Computed properties of Ba3GeTe4 (Pm-3m)

Ba3GeTe4 was built from Ba3SnS4 (Pm-3m) by replacing Sn by Ge, then replacing S by Te.

How was it computed?
Structure relaxed by PBEsol in the program VASP. Also run on that structure: the hybrid HSE06@PBE (GPAW) and r2SCAN (VASP). Relaxed separately: the machine-learned potential MACE-MPA-0.

Computing times, on virtual CPUs of a shared server
Method | k-points | One run
PBEsol (VASP) | 4×4×4 | not given
r2SCAN (VASP) | 4×4×4 | not given
HSE06@PBE (GPAW) | 2×2×2 | 90 s on 4 CPUs
MACE-MPA-0 | n/a | under 1 s on 1 CPU
One run is the wall time to compute the 8-atom cell from scratch, at fixed geometry with those k-points, plus any analysis of its bands, orbitals and charges, which differs between methods.

A machine-learned potential finds that this structure, once disturbed, distorts and gains at least 117 meV per atom. Spin-orbit coupling is left out of the properties listed below, though the crystal holds Te. A review of the runs doubts the band gap from HSE06@PBE (GPAW), as the k-mesh, or the interpolation on it, may be too coarse.

Where are the atoms?
The crystal is cubic (Pm-3m). Its primitive cell in POSCAR format:
Ba3GeTe4
1.0
6.7927 0 0
0 6.7927 0
0 0 6.7927
Te Ge Ba
4 1 3
Direct
0 0 0
0.5 0.5 0
0.5 0 0.5
0 0.5 0.5
0.5 0.5 0.5
0 0 0.5
0 0.5 0
0.5 0 0

Ba has 6 Te at 3.40 Å; Ge has 6 Te at 3.40 Å.

What does the calculation predict?
Property | Method and value
Band gap (eV) | PBEsol gives 0.48, HSE06@PBE gives 0.95, r2SCAN gives 0.71
Formation energy (eV/atom) | PBEsol gives −1.172, MACE-MPA-0 gives −1.235
Volume per atom (Å³) | PBEsol gives 39.18, MACE-MPA-0 gives 40.69
Bulk modulus (GPa) | PBEsol gives 34, MACE-MPA-0 gives 27
Harmonic-mean electron mass (m_e) | PBEsol gives 0.150
Harmonic-mean hole mass (m_e) | PBEsol gives 0.36
Shear modulus (GPa) | PBEsol gives 17, MACE-MPA-0 gives 17

In PBEsol the gap is indirect; the valence edge is mainly Te p; the conduction edge is mainly Ge p. With 5×5×5 k-points in place of 4×4×4, PBEsol gives a band gap of 0.56 eV.

What is known of its stability?
At 0 K, PBEsol finds it unstable, with imaginary vibration at the zone centre (down to 133i cm⁻¹).